Relaxed structures: In4Ga3N7

One point defect at a time was put into In4Ga3N7: N vacancy (site 5 of 7); In-on-Ga antisite (site 1 of 3); Cu interstitial. The perfect cell has 42 atoms. Its lattice was held, and the atoms relaxed.

In4Ga3N7 (R3m), relaxed in r2SCAN:
{"group": "R3m", "cell": {"a": 3.377, "c": 58.489}, "sites": [["Ga", "3a", 0, 0, 0.0025], ["Ga", "3a", 0, 0, 0.14], ["Ga", "3a", 0, 0, 0.43], ["In", "3a", 0, 0, 0.2885], ["In", "3a", 0, 0, 0.571], ["In", "3a", 0, 0, 0.716], ["In", "3a", 0, 0, 0.8535], ["N", "3a", 0, 0, 0.0353], ["N", "3a", 0, 0, 0.1729], ["N", "3a", 0, 0, 0.3257], ["N", "3a", 0, 0, 0.4632], ["N", "3a", 0, 0, 0.6077], ["N", "3a", 0, 0, 0.7532], ["N", "3a", 0, 0, 0.8902]]}

In4Ga3N7 (R3m), relaxed in PBEsol:
{"group": "R3m", "cell": {"a": 3.374, "c": 58.372}, "sites": [["Ga", "3a", 0, 0, 0.0024], ["Ga", "3a", 0, 0, 0.14], ["Ga", "3a", 0, 0, 0.4299], ["In", "3a", 0, 0, 0.2885], ["In", "3a", 0, 0, 0.571], ["In", "3a", 0, 0, 0.716], ["In", "3a", 0, 0, 0.8536], ["N", "3a", 0, 0, 0.0354], ["N", "3a", 0, 0, 0.1729], ["N", "3a", 0, 0, 0.3257], ["N", "3a", 0, 0, 0.4632], ["N", "3a", 0, 0, 0.6077], ["N", "3a", 0, 0, 0.7531], ["N", "3a", 0, 0, 0.8902]]}

In4Ga3N7 (R3m), relaxed in r2SCAN+rVV10:
{"group": "R3m", "cell": {"a": 3.37, "c": 58.318}, "sites": [["Ga", "3a", 0, 0, 0.57], ["Ga", "3a", 0, 0, 0.86], ["Ga", "3a", 0, 0, 0.9975], ["In", "3a", 0, 0, 0.1465], ["In", "3a", 0, 0, 0.2839], ["In", "3a", 0, 0, 0.429], ["In", "3a", 0, 0, 0.7114], ["N", "3a", 0, 0, 0.1098], ["N", "3a", 0, 0, 0.2468], ["N", "3a", 0, 0, 0.3923], ["N", "3a", 0, 0, 0.5368], ["N", "3a", 0, 0, 0.6742], ["N", "3a", 0, 0, 0.8271], ["N", "3a", 0, 0, 0.9646]]}

A neutral N vacancy (site 5 of 7) in In4Ga3N7 (R3m), 42-atom cell, spin-polarized, relaxed in r2SCAN:
41
Lattice="-5.0658 -2.9248 0 0 -5.8495 0 0 -1.9498 19.4964" pbc="T T T"
N -3.373 -7.814 0.454
N -1.689 -4.9 0.459
N -0.004 -1.964 0.454
In -3.362 -7.832 2.629
In -1.689 -4.936 2.636
In -0.016 -1.982 2.629
N -5.064 -6.865 3.433
N -3.38 -3.94 3.433
N -1.689 -6.876 3.539
In -3.239 -3.931 5.569
In -0.138 -3.931 5.569
In -1.688 -6.999 5.703
N -5.008 -8.839 6.386
N -3.435 -5.914 6.386
In -5.058 -8.736 8.547
In -3.385 -5.812 8.547
In -1.688 -2.825 8.547
N -1.688 -4.801 9.326
N -3.39 -7.751 9.39
N -5.053 -4.826 9.389
Ga -3.379 -7.762 11.313
Ga -5.063 -4.837 11.313
Ga -1.688 -4.826 11.281
N -1.689 -6.78 11.883
N -3.372 -3.864 11.892
N -0.005 -3.864 11.892
Ga -1.689 -6.793 13.839
Ga -3.374 -3.875 13.844
Ga -0.003 -3.875 13.844
N -5.065 -8.751 14.43
N -3.378 -5.826 14.43
N -1.689 -2.897 14.432
In -3.378 -5.852 16.611
In 0 -5.852 16.611
In -1.689 -2.926 16.614
N -3.378 -7.802 17.433
N -5.065 -4.877 17.433
N -1.689 -4.88 17.433
Ga -3.378 -7.814 19.357
Ga -5.065 -4.89 19.357
Ga -1.689 -4.892 19.358

A neutral N vacancy (site 5 of 7) in In4Ga3N7 (R3m), 42-atom cell, spin-polarized, relaxed in PBEsol:
41
Lattice="-5.0611 -2.922 -0.0001 0.0001 -5.8442 0 0.0003 -1.9479 19.4574" pbc="T T T"
N -3.372 -7.797 0.461
N -1.687 -4.884 0.462
N -0.001 -1.953 0.461
In -3.364 -7.805 2.633
In -1.687 -4.905 2.633
In -0.009 -1.96 2.633
N -3.37 -3.914 3.447
N -0.003 -3.914 3.446
N -1.686 -6.845 3.517
In -3.229 -3.911 5.579
In -0.145 -3.911 5.578
In -1.687 -6.966 5.669
N -5.003 -8.821 6.372
N -3.432 -5.899 6.372
In -5.055 -8.744 8.519
In -3.38 -5.822 8.519
In -1.688 -2.855 8.521
N -5.055 -4.842 9.35
N -1.687 -4.819 9.305
N -3.381 -7.764 9.35
Ga -3.373 -7.772 11.282
Ga -1.687 -4.838 11.259
Ga -0.001 -1.928 11.282
N -1.687 -6.789 11.854
N -3.372 -3.876 11.86
N -0.002 -3.876 11.86
Ga -1.687 -6.798 13.814
Ga -3.372 -3.882 13.817
Ga -0.002 -3.882 13.817
N -3.375 -5.83 14.402
N 0.001 -5.83 14.402
N -1.687 -2.905 14.401
In -3.374 -5.843 16.579
In 0 -5.843 16.579
In -1.687 -2.921 16.58
N -3.374 -7.791 17.398
N -5.06 -4.869 17.398
N -1.687 -4.871 17.4
Ga -3.374 -7.799 19.326
Ga -5.06 -4.877 19.326
Ga -1.687 -4.877 19.328

A neutral N vacancy (site 5 of 7) in In4Ga3N7 (R3m), 42-atom cell, spin-polarized, relaxed in r2SCAN+rVV10:
41
Lattice="-5.0544 -2.9182 0 0 -5.8364 0 0 -1.9455 19.4394" pbc="T T T"
N -3.366 -7.796 0.453
N -1.685 -4.889 0.458
N -0.004 -1.96 0.453
In -3.353 -7.815 2.623
In -1.685 -4.928 2.63
In -0.016 -1.978 2.623
N -5.052 -6.851 3.426
N -3.372 -3.933 3.426
N -1.685 -6.862 3.536
In -3.227 -3.924 5.556
In -0.143 -3.924 5.556
In -1.685 -6.991 5.694
N -4.995 -8.822 6.367
N -3.429 -5.904 6.367
In -5.046 -8.715 8.522
In -3.378 -5.797 8.522
In -1.685 -2.816 8.505
N -1.685 -4.785 9.295
N -3.379 -7.733 9.36
N -5.045 -4.815 9.36
Ga -1.685 -4.813 11.246
Ga -3.37 -7.744 11.279
Ga -5.054 -4.826 11.279
N -1.685 -6.762 11.846
N -3.365 -3.855 11.854
N -0.004 -3.855 11.854
Ga -1.685 -6.776 13.798
Ga -3.366 -3.865 13.803
Ga -0.003 -3.865 13.803
N -5.053 -8.73 14.386
N -3.371 -5.812 14.386
N -1.685 -2.889 14.387
In -3.37 -5.839 16.561
In 0 -5.839 16.561
In -1.685 -2.92 16.565
N -3.371 -7.784 17.383
N -5.053 -4.866 17.383
N -1.685 -4.869 17.383
Ga -3.371 -7.797 19.303
Ga -5.054 -4.879 19.303
Ga -1.685 -4.881 19.304

A neutral In-on-Ga antisite (site 1 of 3) in In4Ga3N7 (R3m), 42-atom cell, relaxed in r2SCAN:
42
Lattice="-5.0658 -2.9248 0 0 -5.8495 0 0 -1.9498 19.4964" pbc="T T T"
N -3.505 -7.726 0.504
N -1.689 -5.022 0.504
N -4.938 -4.801 0.504
In -3.395 -7.789 2.662
In -5.048 -4.865 2.662
In -1.689 -4.895 2.661
N -1.689 -6.842 3.481
N -3.362 -3.891 3.481
N -0.015 -3.891 3.481
In -1.689 -6.829 5.618
In -3.373 -3.897 5.618
In -0.004 -3.897 5.618
N -3.377 -5.849 6.43
N 0 -5.849 6.43
N -1.689 -2.924 6.443
In -3.378 -5.85 8.568
In 0 -5.85 8.568
In -1.689 -2.924 8.577
N -3.379 -7.798 9.377
N -5.064 -4.874 9.377
N -1.689 -4.876 9.374
Ga -3.378 -7.799 11.293
Ga -5.065 -4.874 11.293
Ga -1.689 -4.876 11.289
N -1.689 -6.822 11.879
N -3.375 -3.901 11.879
N -0.003 -3.901 11.879
Ga -1.689 -6.822 13.818
Ga -3.375 -3.901 13.818
Ga -0.002 -3.901 13.818
N -5.058 -8.779 14.402
N -3.386 -5.854 14.402
N -1.689 -2.915 14.403
In -5.041 -8.789 16.568
In -3.402 -5.864 16.568
In -1.689 -2.896 16.568
N -1.689 -4.875 17.266
N -3.377 -7.799 17.433
N 0 -1.95 17.433
Ga -3.377 -7.799 19.365
In -1.689 -4.875 19.373
Ga 0 -1.95 19.365

A neutral In-on-Ga antisite (site 1 of 3) in In4Ga3N7 (R3m), 42-atom cell, relaxed in PBEsol:
42
Lattice="-5.0611 -2.922 -0.0001 0.0001 -5.8442 0 0.0003 -1.9479 19.4574" pbc="T T T"
N -3.5 -7.72 0.504
N -1.687 -5.015 0.504
N -4.936 -4.798 0.504
In -3.391 -7.782 2.655
In -5.044 -4.86 2.655
In -1.687 -4.89 2.655
N -1.687 -6.835 3.474
N -3.359 -3.888 3.474
N -0.015 -3.888 3.474
In -1.687 -6.823 5.605
In -3.37 -3.893 5.605
In -0.004 -3.893 5.605
N -3.374 -5.844 6.417
N 0 -5.844 6.417
N -1.687 -2.922 6.43
In -3.374 -5.844 8.551
In 0.001 -5.844 8.551
In -1.687 -2.921 8.56
N -3.376 -7.791 9.357
N -5.059 -4.869 9.357
N -1.687 -4.872 9.354
Ga -3.375 -7.792 11.276
Ga -5.06 -4.87 11.276
Ga -1.687 -4.871 11.272
N -1.687 -6.816 11.854
N -3.371 -3.897 11.854
N -0.002 -3.897 11.854
Ga -1.687 -6.816 13.795
Ga -3.372 -3.897 13.795
Ga -0.002 -3.897 13.795
N -5.053 -8.771 14.371
N -3.381 -5.849 14.371
N -1.687 -2.913 14.371
In -5.036 -8.78 16.532
In -3.398 -5.858 16.532
In -1.687 -2.893 16.532
N -1.687 -4.87 17.23
N -3.374 -7.792 17.394
N 0 -1.948 17.394
Ga -3.374 -7.792 19.326
In -1.687 -4.87 19.335
Ga 0 -1.948 19.327

A neutral In-on-Ga antisite (site 1 of 3) in In4Ga3N7 (R3m), 42-atom cell, relaxed in r2SCAN+rVV10:
42
Lattice="-5.0544 -2.9182 0 0 -5.8364 0 0 -1.9455 19.4394" pbc="T T T"
N -3.498 -7.708 0.501
N -1.685 -5.012 0.501
N -4.926 -4.79 0.501
In -3.387 -7.772 2.654
In -5.037 -4.854 2.654
In -1.685 -4.884 2.653
N -1.685 -6.826 3.471
N -3.355 -3.882 3.471
N -0.015 -3.882 3.471
In -1.685 -6.814 5.602
In -3.365 -3.888 5.602
In -0.004 -3.888 5.602
N -3.37 -5.836 6.412
N 0 -5.836 6.412
N -1.685 -2.918 6.426
In -3.37 -5.837 8.544
In 0.001 -5.837 8.544
In -1.685 -2.918 8.553
N -1.685 -4.866 9.349
N -3.371 -7.781 9.353
N -5.053 -4.862 9.353
Ga -3.371 -7.781 11.264
Ga -5.053 -4.863 11.264
Ga -1.685 -4.865 11.259
N -1.685 -6.807 11.843
N -3.367 -3.892 11.843
N -0.003 -3.892 11.843
Ga -1.685 -6.806 13.777
Ga -3.366 -3.893 13.776
Ga -0.003 -3.893 13.776
N -5.045 -8.76 14.357
N -3.379 -5.842 14.357
N -1.685 -2.908 14.357
In -5.029 -8.769 16.518
In -3.395 -5.851 16.518
In -1.685 -2.889 16.518
N -1.685 -4.864 17.215
N -3.37 -7.782 17.381
N 0 -1.945 17.381
Ga -3.37 -7.782 19.307
In -1.685 -4.864 19.317
Ga 0 -1.946 19.307

A neutral Cu interstitial in In4Ga3N7 (R3m), 42-atom cell, relaxed in r2SCAN:
43
Lattice="-5.0658 -2.9248 0 0 -5.8495 0 0 -1.9498 19.4964" pbc="T T T"
N -3.355 -2.036 0.54
N -0.064 -1.888 0.54
N -1.18 -4.581 0.566
In -3.366 -7.792 2.741
In -5.053 -4.869 2.741
In -1.65 -4.853 2.656
N -5.048 -6.814 3.53
N -1.675 -6.792 3.487
N -3.342 -3.905 3.486
In -1.691 -6.817 5.639
In -3.372 -3.906 5.639
In 0 -3.9 5.664
N -5.062 -8.783 6.451
N -3.375 -5.848 6.462
N -1.694 -2.918 6.451
In -3.406 -5.866 8.59
In -0.029 -5.87 8.582
In -1.721 -2.941 8.582
N -3.409 -7.818 9.391
N -1.717 -4.891 9.39
N -0.033 -1.968 9.392
Ga -3.419 -7.823 11.293
Ga -1.729 -4.898 11.293
Ga -0.043 -1.973 11.294
N -1.733 -6.849 11.887
N -3.421 -3.925 11.882
N -0.043 -3.924 11.883
Ga -1.744 -6.856 13.808
Ga -3.43 -3.93 13.801
Ga -0.052 -3.93 13.802
N -3.432 -5.881 14.401
N -0.053 -5.88 14.395
N -1.744 -2.956 14.4
In -3.519 -5.866 16.533
In -0.105 -5.91 16.522
In -1.774 -3.039 16.532
N -3.49 -7.865 17.446
N -1.776 -4.95 17.454
N -0.109 -1.989 17.454
Cu -2.136 -7.083 18.579
Ga -3.949 -8.13 19.4
Ga -4.927 -4.956 19.409
Ga -1.689 -4.713 19.409

A neutral Cu interstitial in In4Ga3N7 (R3m), 42-atom cell, relaxed in PBEsol:
43
Lattice="-5.0611 -2.922 -0.0001 0.0001 -5.8442 0 0.0003 -1.9479 19.4574" pbc="T T T"
N -3.351 -2.032 0.547
N -0.061 -1.886 0.547
N -1.185 -4.58 0.567
In -3.37 -7.789 2.74
In -5.056 -4.869 2.74
In -1.657 -4.853 2.651
N -5.052 -6.813 3.523
N -1.681 -6.79 3.481
N -3.346 -3.906 3.481
In -1.693 -6.812 5.628
In -3.371 -3.905 5.627
In -0.003 -3.898 5.652
N -5.06 -8.776 6.435
N -3.375 -5.845 6.446
N -1.695 -2.917 6.435
In -3.402 -5.86 8.569
In -0.029 -5.864 8.561
In -1.719 -2.938 8.561
N -3.406 -7.811 9.367
N -1.714 -4.886 9.366
N -0.032 -1.966 9.367
Ga -3.414 -7.815 11.271
Ga -1.726 -4.893 11.271
Ga -0.042 -1.971 11.272
N -1.73 -6.842 11.861
N -3.416 -3.921 11.857
N -0.042 -3.92 11.858
Ga -1.74 -6.848 13.785
Ga -3.425 -3.925 13.778
Ga -0.05 -3.925 13.779
N -3.426 -5.874 14.373
N -0.05 -5.873 14.368
N -1.74 -2.951 14.372
In -3.512 -5.859 16.5
In -0.102 -5.903 16.492
In -1.769 -3.034 16.499
N -3.483 -7.855 17.413
N -1.771 -4.942 17.419
N -0.104 -1.985 17.419
Cu -2.121 -7.069 18.525
Ga -3.941 -8.12 19.364
Ga -4.92 -4.951 19.373
Ga -1.687 -4.707 19.373

A neutral Cu interstitial in In4Ga3N7 (R3m), 42-atom cell, relaxed in r2SCAN+rVV10:
43
Lattice="-5.0544 -2.9182 0 0 -5.8364 0 0 -1.9455 19.4394" pbc="T T T"
N -3.342 -2.029 0.54
N -0.058 -1.88 0.54
N -1.17 -4.567 0.564
In -1.65 -4.844 2.644
In -3.361 -7.775 2.733
In -5.044 -4.86 2.733
N -5.04 -6.801 3.52
N -1.673 -6.777 3.476
N -3.336 -3.897 3.476
In -1.688 -6.802 5.621
In -3.365 -3.898 5.621
In -0.001 -3.892 5.647
N -5.051 -8.764 6.432
N -3.368 -5.836 6.443
N -1.691 -2.912 6.432
In -3.4 -5.853 8.564
In -0.031 -5.857 8.556
In -1.718 -2.935 8.556
N -3.403 -7.801 9.364
N -1.714 -4.881 9.363
N -0.034 -1.965 9.365
Ga -3.412 -7.806 11.262
Ga -1.726 -4.888 11.262
Ga -0.044 -1.969 11.263
N -3.414 -3.917 11.847
N -0.044 -3.916 11.848
N -1.73 -6.834 11.851
Ga -1.741 -6.841 13.769
Ga -3.423 -3.921 13.762
Ga -0.053 -3.921 13.763
N -3.424 -5.868 14.358
N -0.053 -5.867 14.35
N -1.74 -2.949 14.357
In -3.514 -5.854 16.485
In -0.105 -5.897 16.473
In -1.773 -3.034 16.484
N -3.484 -7.848 17.397
N -1.774 -4.941 17.405
N -0.112 -1.984 17.405
Cu -2.124 -7.062 18.519
Ga -3.933 -8.107 19.347
Ga -4.91 -4.943 19.354
Ga -1.681 -4.699 19.354
